Relaxed structures: Y5PdCu4

Films of Y5PdCu4 were cut with (110) or (101) faces. Each has the bulk's composition, and bare surfaces. Indices refer to the conventional cell of the ordered crystal (P4/mmm). On the cubic axes of the simpler crystal in which Cu and Pd aren't told apart, (110) is of the type {110} and (101) is of the type {510}. The in-plane lattice was held at the bulk's, and all atoms relaxed.

Y5PdCu4 (P4/mmm), relaxed in r2SCAN+D3(BJ):
{"group": "P4/mmm", "cell": {"a": 3.463, "c": 17.069}, "sites": [["Cu", "2h", 0.5, 0.5, 0.0989], ["Cu", "2h", 0.5, 0.5, 0.2995], ["Pd", "1d", 0.5, 0.5, 0.5], ["Y", "1a", 0, 0, 0], ["Y", "2g", 0, 0, 0.1997], ["Y", "2g", 0, 0, 0.3984]]}

The (110) surface of Y5PdCu4 (P4/mmm), 9.7 Å film, relaxed in r2SCAN+D3(BJ):
40
Lattice="17.0703 0 0 0 4.8969 0 0 0 20.3077" pbc="T T F"
Y 0 2.448 6.402
Y 3.413 2.448 6.413
Y 6.835 2.448 6.355
Y 10.235 2.448 6.355
Y 13.657 2.448 6.413
Pd 8.535 0 6.706
Cu 1.71 0 6.787
Cu 5.103 0 6.768
Cu 11.968 0 6.768
Cu 15.36 0 6.787
Cu 5.138 2.448 8.642
Cu 11.933 2.448 8.642
Cu 1.693 2.448 8.665
Pd 8.535 2.448 8.718
Cu 15.377 2.448 8.665
Y 0 0 8.996
Y 3.416 0 9.002
Y 6.817 0 8.968
Y 10.253 0 8.968
Y 13.654 0 9.002
Y 0 2.448 11.312
Y 3.416 2.448 11.305
Y 6.817 2.448 11.339
Y 10.253 2.448 11.339
Y 13.654 2.448 11.305
Cu 1.693 0 11.643
Pd 8.535 0 11.59
Cu 15.377 0 11.643
Cu 5.138 0 11.666
Cu 11.933 0 11.666
Cu 1.71 2.448 13.521
Cu 5.103 2.448 13.54
Cu 11.968 2.448 13.54
Cu 15.36 2.448 13.521
Pd 8.535 2.448 13.602
Y 0 0 13.906
Y 3.413 0 13.895
Y 13.657 0 13.895
Y 6.835 0 13.953
Y 10.235 0 13.953

The (101) surface of Y5PdCu4 (P4/mmm), 10.1 Å film, relaxed in r2SCAN:
30
Lattice="17.5353 0 0 0 3.4873 0 0 0 22.462" pbc="T T F"
Y 9.795 0 6.729
Cu 1.586 1.744 6.704
Cu 4.128 1.744 7.073
Y 13.312 0 7.3
Y 16.833 0 7.756
Pd 8.293 1.744 8.27
Cu 11.305 1.744 8.481
Y 2.585 0 8.642
Y 6.048 0 8.752
Cu 14.905 1.744 9.058
Cu 0.484 1.744 9.816
Y 9.435 0 10.209
Cu 4.056 1.744 10.366
Y 12.815 0 10.549
Y 16.159 0 11.231
Pd 7.391 1.744 11.231
Y 1.967 0 11.913
Cu 10.726 1.744 12.096
Y 5.348 0 12.253
Cu 14.298 1.744 12.646
Cu 17.413 1.744 13.404
Y 8.734 0 13.71
Y 12.197 0 13.82
Cu 3.477 1.744 13.981
Pd 6.489 1.744 14.192
Y 15.485 0 14.706
Y 1.47 0 15.162
Cu 10.654 1.744 15.389
Y 4.987 0 15.733
Cu 13.196 1.744 15.758

The (101) surface of Y5PdCu4 (P4/mmm), 10.1 Å film, relaxed in PBEsol:
30
Lattice="17.3892 0 0 0 3.4448 0 0 0 22.462" pbc="T T F"
Y 9.733 0 6.753
Cu 1.557 1.722 6.765
Cu 4.122 1.722 7.165
Y 13.21 0 7.344
Y 16.692 0 7.777
Pd 8.24 1.722 8.292
Cu 11.219 1.722 8.512
Y 2.559 0 8.678
Y 6.011 0 8.804
Cu 14.783 1.722 9.102
Cu 0.466 1.722 9.821
Y 9.373 0 10.208
Cu 4.04 1.722 10.367
Y 12.716 0 10.55
Y 16.024 0 11.231
Pd 7.33 1.722 11.231
Y 1.943 0 11.912
Cu 10.619 1.722 12.095
Y 5.286 0 12.254
Cu 14.193 1.722 12.641
Cu 17.265 1.722 13.36
Y 8.648 0 13.658
Y 12.101 0 13.784
Cu 3.44 1.722 13.95
Pd 6.419 1.722 14.17
Y 15.356 0 14.685
Y 1.449 0 15.118
Cu 10.537 1.722 15.297
Y 4.926 0 15.709
Cu 13.103 1.722 15.697

The (101) surface of Y5PdCu4 (P4/mmm), 10.1 Å film, relaxed in r2SCAN+D3(BJ):
30
Lattice="17.418 0 0 0 3.4626 0 0 0 22.462" pbc="T T F"
Y 9.734 0 6.72
Cu 1.583 1.731 6.697
Cu 4.12 1.731 7.077
Y 13.233 0 7.299
Y 16.725 0 7.755
Pd 8.234 1.731 8.27
Cu 11.233 1.731 8.491
Y 2.567 0 8.649
Y 6 0 8.768
Cu 14.808 1.731 9.077
Cu 0.482 1.731 9.83
Y 9.379 0 10.204
Cu 4.024 1.731 10.381
Y 12.735 0 10.545
Y 16.051 0 11.231
Pd 7.342 1.731 11.231
Y 1.949 0 11.917
Cu 10.66 1.731 12.081
Y 5.304 0 12.258
Cu 14.201 1.731 12.632
Cu 17.294 1.731 13.385
Y 8.683 0 13.694
Y 12.116 0 13.813
Cu 3.45 1.731 13.971
Pd 6.449 1.731 14.192
Y 15.377 0 14.707
Y 1.451 0 15.163
Cu 10.563 1.731 15.385
Y 4.949 0 15.742
Cu 13.1 1.731 15.765
